Relaxed structures: In2Al2P3As

In In2Al2P3As, one Al atom in 8 (next to 1 As and 3 P) was replaced by Si, Sn or Hg. All runs used one cell of 32 atoms, in which the atoms and the lattice relaxed.

Si substituting for Al (next to 1 As and 3 P) in In2Al2P3As (P3m1), 1 in 8, spin-polarized, relaxed in r2SCAN:
{"group": "P3m1", "cell": {"a": 8.114, "c": 13.248}, "sites": [["Al", "1a", 0, 0, 0.001], ["Al", "3d", 0.001, 0.5005, 0.0046], ["Al", "3d", 0.1667, 0.3333, 0.2478], ["As", "1c", "2/3", "1/3", 0.0686], ["As", "3d", 0.1661, 0.3322, 0.0626], ["In", "1a", 0, 0, 0.4942], ["In", "1c", "2/3", "1/3", 0.7538], ["In", "3d", 0.1673, 0.3347, 0.755], ["In", "3d", 0.5002, 0.0003, 0.492], ["P", "1a", 0, 0, 0.3009], ["P", "1a", 0, 0, 0.8229], ["P", "1c", "2/3", "1/3", 0.5619], ["P", "3d", 0.1672, 0.3345, 0.5625], ["P", "3d", 0.5007, 0.0015, 0.8258], ["P", "3d", 0.5014, 0.0028, 0.298], ["Si", "1c", "2/3", "1/3", 0.2516]]}

Si substituting for Al (next to 1 As and 3 P) in In2Al2P3As (P3m1), 1 in 8, spin-polarized, relaxed in PBEsol:
{"group": "P3m1", "cell": {"a": 8.091, "c": 13.185}, "sites": [["Al", "1a", 0, 0, 0.0008], ["Al", "3d", 0.001, 0.5005, 0.0048], ["Al", "3d", 0.1665, 0.3329, 0.2486], ["As", "1c", "2/3", "1/3", 0.0686], ["As", "3d", 0.166, 0.3321, 0.0628], ["In", "1a", 0, 0, 0.4945], ["In", "1c", "2/3", "1/3", 0.7537], ["In", "3d", 0.1674, 0.3348, 0.7547], ["In", "3d", 0.5003, 0.0006, 0.492], ["P", "1a", 0, 0, 0.3012], ["P", "1a", 0, 0, 0.8221], ["P", "1c", "2/3", "1/3", 0.5618], ["P", "3d", 0.1674, 0.3347, 0.5621], ["P", "3d", 0.5007, 0.0015, 0.8253], ["P", "3d", 0.5024, 0.0047, 0.298], ["Si", "1c", "2/3", "1/3", 0.2518]]}

Sn substituting for Al (next to 1 As and 3 P) in In2Al2P3As (P3m1), 1 in 8, spin-polarized, relaxed in r2SCAN:
{"group": "P3m1", "cell": {"a": 8.173, "c": 13.336}, "sites": [["Al", "1a", 0, 0, 0.0021], ["Al", "3d", 0.0022, 0.5011, 0.0006], ["Al", "3d", 0.1672, 0.3343, 0.2469], ["As", "1c", "2/3", "1/3", 0.0544], ["As", "3d", 0.1667, 0.3334, 0.0618], ["In", "1a", 0, 0, 0.4928], ["In", "1c", "2/3", "1/3", 0.7521], ["In", "3d", 0.0048, 0.5024, 0.4964], ["In", "3d", 0.1663, 0.3326, 0.7556], ["P", "1a", 0, 0, 0.2997], ["P", "1a", 0, 0, 0.8247], ["P", "1c", "2/3", "1/3", 0.5593], ["P", "3d", 0.0261, 0.513, 0.3046], ["P", "3d", 0.1654, 0.3308, 0.5646], ["P", "3d", 0.5003, 0.0006, 0.8228], ["Sn", "1c", "2/3", "1/3", 0.2548]]}

Sn substituting for Al (next to 1 As and 3 P) in In2Al2P3As (P3m1), 1 in 8, spin-polarized, relaxed in PBEsol:
{"group": "P3m1", "cell": {"a": 8.148, "c": 13.273}, "sites": [["Al", "1a", 0, 0, 0.002], ["Al", "3d", 0.0023, 0.5011, 0.0007], ["Al", "3d", 0.1667, 0.3334, 0.2474], ["As", "1c", "2/3", "1/3", 0.0547], ["As", "3d", 0.1666, 0.3332, 0.0618], ["In", "1a", 0, 0, 0.4929], ["In", "1c", "2/3", "1/3", 0.7517], ["In", "3d", 0.0048, 0.5024, 0.4966], ["In", "3d", 0.1664, 0.3327, 0.7555], ["P", "1a", 0, 0, 0.3], ["P", "1a", 0, 0, 0.824], ["P", "1c", "2/3", "1/3", 0.5589], ["P", "3d", 0.0253, 0.5127, 0.3047], ["P", "3d", 0.1654, 0.3307, 0.5644], ["P", "3d", 0.5005, 0.0009, 0.8223], ["Sn", "1c", "2/3", "1/3", 0.2553]]}

Hg substituting for Al (next to 1 As and 3 P) in In2Al2P3As (P3m1), 1 in 8, relaxed in r2SCAN:
{"group": "P3m1", "cell": {"a": 8.118, "c": 13.418}, "sites": [["Al", "1a", 0, 0, 0.0041], ["Al", "3d", 0.1683, 0.3365, 0.2491], ["Al", "3d", 0.5, 0.0001, 0.0003], ["As", "1c", "2/3", "1/3", 0.0533], ["As", "3d", 0.1672, 0.3343, 0.0634], ["Hg", "1c", "2/3", "1/3", 0.2492], ["In", "1a", 0, 0, 0.4913], ["In", "1c", "2/3", "1/3", 0.7531], ["In", "3d", 0.0032, 0.5016, 0.4934], ["In", "3d", 0.1659, 0.3317, 0.7541], ["P", "1a", 0, 0, 0.3002], ["P", "1a", 0, 0, 0.8266], ["P", "1c", "2/3", "1/3", 0.5625], ["P", "3d", 0.0012, 0.5006, 0.8231], ["P", "3d", 0.0155, 0.5077, 0.3049], ["P", "3d", 0.1656, 0.3312, 0.5649]]}

Hg substituting for Al (next to 1 As and 3 P) in In2Al2P3As (P3m1), 1 in 8, relaxed in PBEsol:
{"group": "P3m1", "cell": {"a": 8.09, "c": 13.361}, "sites": [["Al", "1a", 0, 0, 0.0043], ["Al", "3d", 0.1684, 0.3368, 0.25], ["Al", "3d", 0.5, 0, 0.0002], ["As", "1c", "2/3", "1/3", 0.0544], ["As", "3d", 0.1672, 0.3345, 0.0638], ["Hg", "1c", "2/3", "1/3", 0.2498], ["In", "1a", 0, 0, 0.4911], ["In", "1c", "2/3", "1/3", 0.7527], ["In", "3d", 0.0032, 0.5016, 0.4934], ["In", "3d", 0.1658, 0.3316, 0.7537], ["P", "1a", 0, 0, 0.3001], ["P", "1a", 0, 0, 0.8262], ["P", "1c", "2/3", "1/3", 0.5623], ["P", "3d", 0.0011, 0.5006, 0.8225], ["P", "3d", 0.0131, 0.5066, 0.3048], ["P", "3d", 0.1656, 0.3311, 0.5646]]}

Hg substituting for Al (next to 1 As and 3 P) in In2Al2P3As (P3m1), 1 in 8, relaxed in HSE06:
{"group": "P3m1", "cell": {"a": 8.125, "c": 13.381}, "sites": [["Al", "1a", 0, 0, 0.0039], ["Al", "3d", 0.0002, 0.5001, 0.0003], ["Al", "3d", 0.1684, 0.3368, 0.2496], ["As", "1c", "2/3", "1/3", 0.0534], ["As", "3d", 0.1671, 0.3343, 0.0633], ["Hg", "1c", "2/3", "1/3", 0.2502], ["In", "1a", 0, 0, 0.4918], ["In", "1c", "2/3", "1/3", 0.7532], ["In", "3d", 0.0031, 0.5015, 0.4937], ["In", "3d", 0.166, 0.3319, 0.7543], ["P", "1a", 0, 0, 0.3003], ["P", "1a", 0, 0, 0.8258], ["P", "1c", "2/3", "1/3", 0.5623], ["P", "3d", 0.0009, 0.5005, 0.8226], ["P", "3d", 0.015, 0.5075, 0.3047], ["P", "3d", 0.1657, 0.3314, 0.5646]]}
